Zr2ScFe3Pt6 (C2/m)

Zr2ScFe3Pt6 was built from ScFePt2 (P4/mmm) by replacing 66.7% of the Sc by Zr in an ordered pattern.

Method
r2SCAN: meta-GGA DFT, gave the structure
PBEsol: plane-wave DFT, relaxed for itself
PET-OMat-S: machine-learned potential, relaxed for itself

Computing times, on virtual CPUs of a shared Intel Xeon server
Method | k-points | One run
r2SCAN | 7×7×5 | 3 min on 4 CPUs
PBEsol | 7×7×5 | 2.4 min on 2 CPUs
PET-OMat-S | n/a | under 1 s on 1 CPU
PBEsol+DMFT (w2dynamics) | 8×8×6 | not given
One run is the wall time to compute the 12-atom cell from scratch, at fixed geometry with those k-points, plus any analysis of its bands, orbitals and charges, which differs between methods. DMFT's k-points and times are for primitive cells, which can have fewer atoms, and one run covers its bands and all the iterations of its loop.

r2SCAN tends to overstate a metal's moments. Bulk Zr2ScFe3Pt6 was computed with parallel spins. At its relaxed geometry under PBEsol, the lower of two antiparallel starts ends about 80 meV per magnetic atom higher, and no other order was tried.

Properties
Formation energy (eV/atom): r2SCAN gives −0.808, PBEsol gives −0.755, PET-OMat-S gives −0.738
Spin moment per atom (μB): r2SCAN gives 0.57, PBEsol gives 0.54
Volume per atom (Å³): r2SCAN gives 15.54, PBEsol gives 15.02, PET-OMat-S gives 15.59
Bulk modulus (GPa): PBEsol gives 213, PET-OMat-S gives 149

It has no band gap in r2SCAN. Dynamical mean-field theory (PBEsol+DMFT in w2dynamics; U = 6.6 eV and J = 0.82 eV on Fe d) describes the paramagnet at 600 K. Such results depend on U and J. The paramagnet is a bad metal, in which d electrons of Fe scatter too strongly to form quasiparticles, so it has no mass enhancement. It has unscreened d moments of up to 2.3 μB.

Stability
At 0 K, r2SCAN finds no imaginary vibration at the zone centre. Its r2SCAN energy of mixing from ScFePt2 and ZrFePt2 in the P4/mmm structure is −8 meV/atom.

Structure
The crystal is monoclinic (C2/m). Its primitive cell in fractional coordinates:
a, b, c = 5.591, 5.591, 6.858 Å; α, β, γ = 90.64°, 90.64°, 60.46°
Zr 0.0002 0.0002 0.0005
Zr 0.3331 0.3331 0.3329
Sc 0.6667 0.6667 0.6667
Fe 0.1667 0.1667 0.6667
Fe 0.5 0.5 0.9998
Fe 0.8333 0.8333 0.3335
Pt 0.9992 0.5005 0.9989
Pt 0.3341 0.8328 0.3345
Pt 0.6667 0.1667 0.6667
Pt 0.5005 0.9992 0.9989
Pt 0.8328 0.3341 0.3345
Pt 0.1667 0.6667 0.6667